Relaxed structures: Ge3N4

In Ge3N4, every Ge atom was replaced by Si or Sn. Each began in the structure of Ge3N4, and the atoms and the lattice relaxed within its symmetry.

Si3N4 (I-43d), held on the lattice of Ge3N4, relaxed in PBE (VASP):
{"group": "I-43d", "cell": {"a": 6.873}, "sites": [["N", "16c", 0.0359, 0.0359, 0.0359], ["Si", "12b", 0, 0.25, 0.875]]}
